Relaxed structures: YAlO3

In YAlO3, every O atom was replaced by S or Se. Each began in the structure of YAlO3, and the atoms and the lattice relaxed within its symmetry.

YAlS3 (R-3c), unstable to distortion according to a learned potential, relaxed in PBE (CP2K):
{"group": "R-3c", "cell": {"a": 6.674, "c": 15.291}, "sites": [["Al", "6b", 0, 0, 0], ["S", "18e", 0, 0.4, 0.25], ["Y", "6a", 0, 0, 0.25]]}

YAlSe3 (R-3c), unstable to distortion according to a learned potential, relaxed in PBEsol (VASP):
{"group": "R-3c", "cell": {"a": 7.028, "c": 15.633}, "sites": [["Al", "6b", 0, 0, 0], ["Se", "18e", 0, 0.3959, 0.25], ["Y", "6a", 0, 0, 0.25]]}

YAlSe3 (R-3c), unstable to distortion according to a learned potential, relaxed in PBE (CP2K):
{"group": "R-3c", "cell": {"a": 7.09, "c": 16.009}, "sites": [["Al", "6b", 0, 0, 0], ["Se", "18e", 0, 0.3957, 0.25], ["Y", "6a", 0, 0, 0.25]]}
